Relaxed structures: Cd4HgSe5

The Cd and Hg atoms of Cd4HgSe5 were arranged in different patterns on the sites that they share. All patterns used one cell of 20 atoms with 10 of these sites, and the atoms and the lattice relaxed.

Cd4HgSe5 (P3m1), P3m1 order with 20% unlike pairs, relaxed in r2SCAN (VASP):
{"group": "P3m1", "cell": {"a": 4.352, "c": 35.477}, "sites": [["Cd", "1a", 0, 0, 0.1012], ["Cd", "1a", 0, 0, 0.3005], ["Cd", "1a", 0, 0, 0.4999], ["Cd", "1a", 0, 0, 0.6993], ["Cd", "1a", 0, 0, 0.9003], ["Cd", "1b", "1/3", "2/3", 0.2008], ["Cd", "1b", "1/3", "2/3", 0.4002], ["Cd", "1b", "1/3", "2/3", 0.5995], ["Hg", "1b", "1/3", "2/3", 0.0002], ["Hg", "1b", "1/3", "2/3", 0.7993], ["Se", "1a", 0, 0, 0.026], ["Se", "1a", 0, 0, 0.2254], ["Se", "1a", 0, 0, 0.4248], ["Se", "1a", 0, 0, 0.6242], ["Se", "1a", 0, 0, 0.8251], ["Se", "1b", "1/3", "2/3", 0.1257], ["Se", "1b", "1/3", "2/3", 0.3251], ["Se", "1b", "1/3", "2/3", 0.5245], ["Se", "1b", "1/3", "2/3", 0.7237], ["Se", "1b", "1/3", "2/3", 0.9246]]}

Cd4HgSe5 (P3m1), P3m1 order with 20% unlike pairs, relaxed in PBEsol (VASP):
{"group": "P3m1", "cell": {"a": 4.317, "c": 35.209}, "sites": [["Cd", "1a", 0, 0, 0.1012], ["Cd", "1a", 0, 0, 0.3005], ["Cd", "1a", 0, 0, 0.4998], ["Cd", "1a", 0, 0, 0.6992], ["Cd", "1a", 0, 0, 0.9003], ["Cd", "1b", "1/3", "2/3", 0.2008], ["Cd", "1b", "1/3", "2/3", 0.4001], ["Cd", "1b", "1/3", "2/3", 0.5995], ["Hg", "1b", "1/3", "2/3", 0.0003], ["Hg", "1b", "1/3", "2/3", 0.7993], ["Se", "1a", 0, 0, 0.026], ["Se", "1a", 0, 0, 0.2254], ["Se", "1a", 0, 0, 0.4247], ["Se", "1a", 0, 0, 0.6241], ["Se", "1a", 0, 0, 0.8251], ["Se", "1b", "1/3", "2/3", 0.1257], ["Se", "1b", "1/3", "2/3", 0.3251], ["Se", "1b", "1/3", "2/3", 0.5244], ["Se", "1b", "1/3", "2/3", 0.7238], ["Se", "1b", "1/3", "2/3", 0.9247]]}

Cd4HgSe5 (P3m1), P3m1 order with 20% unlike pairs, relaxed in LDA (CP2K):
{"group": "P3m1", "cell": {"a": 4.275, "c": 34.984}, "sites": [["Cd", "1a", 0, 0, 0.101], ["Cd", "1a", 0, 0, 0.3003], ["Cd", "1a", 0, 0, 0.4997], ["Cd", "1a", 0, 0, 0.6992], ["Cd", "1a", 0, 0, 0.9002], ["Cd", "1b", "1/3", "2/3", 0.2006], ["Cd", "1b", "1/3", "2/3", 0.4], ["Cd", "1b", "1/3", "2/3", 0.5994], ["Hg", "1b", "1/3", "2/3", 0.0002], ["Hg", "1b", "1/3", "2/3", 0.7993], ["Se", "1a", 0, 0, 0.0259], ["Se", "1a", 0, 0, 0.2254], ["Se", "1a", 0, 0, 0.4248], ["Se", "1a", 0, 0, 0.6244], ["Se", "1a", 0, 0, 0.8252], ["Se", "1b", "1/3", "2/3", 0.1256], ["Se", "1b", "1/3", "2/3", 0.3251], ["Se", "1b", "1/3", "2/3", 0.5246], ["Se", "1b", "1/3", "2/3", 0.7242], ["Se", "1b", "1/3", "2/3", 0.9249]]}

Cd4HgSe5 (P63mc), relaxed in PBEsol (VASP):
{"group": "P6_3mc", "cell": {"a": 4.318, "c": 35.209}, "sites": [["Cd", "2b", "1/3", "2/3", 0.1014], ["Cd", "2b", "1/3", "2/3", 0.3008], ["Cd", "2b", "1/3", "2/3", 0.5018], ["Cd", "2b", "1/3", "2/3", 0.7011], ["Hg", "2b", "1/3", "2/3", 0.9009], ["Se", "2b", "1/3", "2/3", 0.0263], ["Se", "2b", "1/3", "2/3", 0.2257], ["Se", "2b", "1/3", "2/3", 0.4266], ["Se", "2b", "1/3", "2/3", 0.626], ["Se", "2b", "1/3", "2/3", 0.8253]]}

Cd4HgSe5 (P63mc), relaxed in LDA (CP2K):
{"group": "P6_3mc", "cell": {"a": 4.275, "c": 34.983}, "sites": [["Cd", "2b", "1/3", "2/3", 0.1012], ["Cd", "2b", "1/3", "2/3", 0.3008], ["Cd", "2b", "1/3", "2/3", 0.5016], ["Cd", "2b", "1/3", "2/3", 0.701], ["Hg", "2b", "1/3", "2/3", 0.9009], ["Se", "2b", "1/3", "2/3", 0.0263], ["Se", "2b", "1/3", "2/3", 0.2258], ["Se", "2b", "1/3", "2/3", 0.4266], ["Se", "2b", "1/3", "2/3", 0.6261], ["Se", "2b", "1/3", "2/3", 0.8256]]}

Cd4HgSe5 (P3m1), P3m1 order with 10% unlike pairs, relaxed in r2SCAN (VASP):
{"group": "P3m1", "cell": {"a": 4.351, "c": 35.482}, "sites": [["Cd", "1a", 0, 0, 0.1024], ["Cd", "1a", 0, 0, 0.3018], ["Cd", "1a", 0, 0, 0.5011], ["Cd", "1a", 0, 0, 0.7004], ["Cd", "1b", "1/3", "2/3", 0.2021], ["Cd", "1b", "1/3", "2/3", 0.4014], ["Cd", "1b", "1/3", "2/3", 0.6008], ["Cd", "1b", "1/3", "2/3", 0.8002], ["Hg", "1a", 0, 0, 0.9003], ["Hg", "1b", "1/3", "2/3", 0.0015], ["Se", "1a", 0, 0, 0.0273], ["Se", "1a", 0, 0, 0.2267], ["Se", "1a", 0, 0, 0.426], ["Se", "1a", 0, 0, 0.6254], ["Se", "1a", 0, 0, 0.8246], ["Se", "1b", "1/3", "2/3", 0.127], ["Se", "1b", "1/3", "2/3", 0.3264], ["Se", "1b", "1/3", "2/3", 0.5257], ["Se", "1b", "1/3", "2/3", 0.725], ["Se", "1b", "1/3", "2/3", 0.926]]}

Cd4HgSe5 (P3m1), P3m1 order with 10% unlike pairs, relaxed in PBEsol (VASP):
{"group": "P3m1", "cell": {"a": 4.317, "c": 35.225}, "sites": [["Cd", "1a", 0, 0, 0.1026], ["Cd", "1a", 0, 0, 0.3017], ["Cd", "1a", 0, 0, 0.501], ["Cd", "1a", 0, 0, 0.7003], ["Cd", "1b", "1/3", "2/3", 0.2021], ["Cd", "1b", "1/3", "2/3", 0.4014], ["Cd", "1b", "1/3", "2/3", 0.6006], ["Cd", "1b", "1/3", "2/3", 0.8001], ["Hg", "1a", 0, 0, 0.9003], ["Hg", "1b", "1/3", "2/3", 0.0017], ["Se", "1a", 0, 0, 0.0273], ["Se", "1a", 0, 0, 0.2266], ["Se", "1a", 0, 0, 0.426], ["Se", "1a", 0, 0, 0.6253], ["Se", "1a", 0, 0, 0.8248], ["Se", "1b", "1/3", "2/3", 0.127], ["Se", "1b", "1/3", "2/3", 0.3263], ["Se", "1b", "1/3", "2/3", 0.5256], ["Se", "1b", "1/3", "2/3", 0.7251], ["Se", "1b", "1/3", "2/3", 0.9262]]}

Cd4HgSe5 (P3m1), P3m1 order with 10% unlike pairs, relaxed in LDA (CP2K):
{"group": "P3m1", "cell": {"a": 4.275, "c": 34.999}, "sites": [["Cd", "1a", 0, 0, 0.1023], ["Cd", "1a", 0, 0, 0.3016], ["Cd", "1a", 0, 0, 0.5009], ["Cd", "1a", 0, 0, 0.7003], ["Cd", "1b", "1/3", "2/3", 0.2019], ["Cd", "1b", "1/3", "2/3", 0.4012], ["Cd", "1b", "1/3", "2/3", 0.6006], ["Cd", "1b", "1/3", "2/3", 0.8001], ["Hg", "1a", 0, 0, 0.9003], ["Hg", "1b", "1/3", "2/3", 0.0016], ["Se", "1a", 0, 0, 0.0272], ["Se", "1a", 0, 0, 0.2266], ["Se", "1a", 0, 0, 0.4261], ["Se", "1a", 0, 0, 0.6255], ["Se", "1a", 0, 0, 0.8252], ["Se", "1b", "1/3", "2/3", 0.1269], ["Se", "1b", "1/3", "2/3", 0.3263], ["Se", "1b", "1/3", "2/3", 0.5258], ["Se", "1b", "1/3", "2/3", 0.7253], ["Se", "1b", "1/3", "2/3", 0.9264]]}
